Monoclinic C16H24I4CuN2 from first principles

C16H24I4CuN2 was modelled from C16H24Cl4CuN2 (C2) by replacing Cl by I.

How was it computed?
The geometry is from HSE06+D3 (VASP, 520 eV cutoff) under symmetry constraints. Values from r2SCAN+D3(BJ) (our DFT code) follow a separate relaxation.

Computing times, on virtual CPUs of a shared AMD EPYC server
Method | k-points | One run
HSE06+D3 (VASP) | 3×3×2 | not given
r2SCAN+D3(BJ) (our DFT code) | 4×4×2 | 3.5 min on 6 CPUs
r2SCAN (our DFT code) | 4×4×2 | 2.9 min on 2 CPUs
TPSSh (VASP) | 2×2×1 | not given
PBEsol+DMFT (w2dynamics) | 6×6×2 | not given
One run is the wall time to compute the 47-atom cell from scratch, at fixed geometry with those k-points, plus any analysis of its bands, orbitals and charges, which differs between methods. Semilocal runs correct the energies, forces and stresses of HSE06+D3 (VASP) for a coarse k-mesh, and a single run's time leaves them out. DMFT's k-points and times are for primitive cells, which can have fewer atoms, and one run covers its bands and all the iterations of its loop.

Spin-orbit coupling is left out of the properties listed below, though the crystal holds I. The formation energy's elemental references include diamond-cubic C and the I2 molecule. HSE06+D3 (VASP): In tests on layered crystals, this functional mostly had a layer's own lattice within 1%, but put the layers 2 to 3% too far apart. The HSE06+D3 k-mesh is coarse, which can put its gap about 0.05 eV off. The spins were started parallel, and another order may lie lower. A review of the runs doubts the band gap from PBEsol+DMFT (w2dynamics), as the run may have ended in a false, metastable or unconverged electronic or spin state.

Where are the atoms?
data_C16H24I4CuN2
_symmetry_space_group_name_H-M 'C2'
_symmetry_Int_Tables_number 5
_cell_length_a 10.807
_cell_length_b 7.655
_cell_length_c 14.265
_cell_angle_alpha 90
_cell_angle_beta 94.73
_cell_angle_gamma 90
loop_
_atom_site_label
_atom_site_fract_x
_atom_site_fract_y
_atom_site_fract_z
H1 0.1218 0.9287 0.1166
H2 0.2648 0.9919 0.1537
H3 0.1477 0.135 0.1434
H4 0.0419 0.9756 0.2597
H5 0.1464 0.6926 0.246
H6 0.3287 0.2674 0.6366
H7 0.2088 0.2847 0.7128
H8 0.3858 0.0749 0.3048
H9 0.4619 0.3153 0.4079
H10 0.0119 0.1992 0.3599
H11 0.0894 0.4424 0.4626
H12 0.1861 0.0027 0.5143
C1 0.1432 0.9741 0.2623
C2 0.1931 0.1198 0.3258
C3 0.1909 0.7939 0.2911
C4 0.32 0.1533 0.3401
C5 0.3631 0.29 0.3977
C6 0.1108 0.2242 0.3709
C7 0.1541 0.3607 0.4286
C8 0.2804 0.3946 0.4417
N1 0.1719 0.0094 0.1632
I1 0.3634 0.3574 0.0766
I2 0.0057 0.4053 0.8633
Cu1 0 0.6281 0

What does the calculation predict?
Property | HSE06+D3 | r2SCAN+D3(BJ)
Band gap (eV) | 1.52 | 0.65
Formation energy (eV/atom) | n/a | −0.204
Spin moment per atom (μB) | 0.02 | 0.02
Volume per atom (Å³) | 12.51 | 12.26

In HSE06+D3 the valence edge is mainly I p; the conduction edge is mainly I p and Cu d. PBEsol+SOC in the program VASP disagrees on the band gap, giving 0.21 eV. Dynamical mean-field theory (PBEsol+DMFT in w2dynamics; U = 9.4 eV and J = 0.98 eV on Cu d; a static U of 3 eV on I p and 6 eV on N p) describes the paramagnet at 600 K. Such results depend on U and J, and some true Mott insulators stay metals. The paramagnet is a Fermi liquid. It has a mass enhancement of 1.0 and no large unscreened d moment.

What is known of its stability?
At 0 K, rVV10 in our DFT code finds no imaginary vibration at the zone centre.